Li6PAs (P4/mmm)

Li6PAs was derived from Cu6PAs (P4/mmm; itself made from Cu3As by substitution) by replacing Cu by Li.

PBEsol: plane-wave DFT (VASP), gave the structure
PET-OMAD-S: machine-learned potential, relaxed for itself

Computing times, on virtual CPUs of a shared server
Method | k-points | One run
PBEsol (VASP) | 10×10×5 | 2 min on 1 CPU
PET-OMAD-S | n/a | under 1 s on 1 CPU
One run is the wall time to compute the 8-atom cell from scratch, at fixed geometry with those k-points, plus any analysis of its bands, orbitals and charges, which differs between methods.

The density of states is a broadened average over interpolated bands, and can be 20% or more from the value at the Fermi level itself. The formation energy's elemental references include orthorhombic P.

Tetragonal, P4/mmm (No. 123), with a = 3.858 Å, c = 7.702 Å
P 1a (0, 0, 0)
Li 1c (1/2, 1/2, 0), 4i (0, 1/2, 0.239), 1d (1/2, 1/2, 1/2)
As 1b (0, 0, 1/2)

Property | PBEsol | PET-OMAD-S
Formation energy (eV/atom) | −0.451 | −0.455
Volume per atom (Å³) | 14.33 | 14.33
Bulk modulus (GPa) | n/a | 36
Density of states at E_F (states/eV per atom) | 0.45 | n/a
Highest phonon at Γ (cm⁻¹) | n/a | 450

It has no band gap in PBEsol, and the states at the Fermi level are mainly As p, P p and Li p.

At 0 K, local-orbital PBE in the program SIESTA finds no imaginary vibration at the zone centre.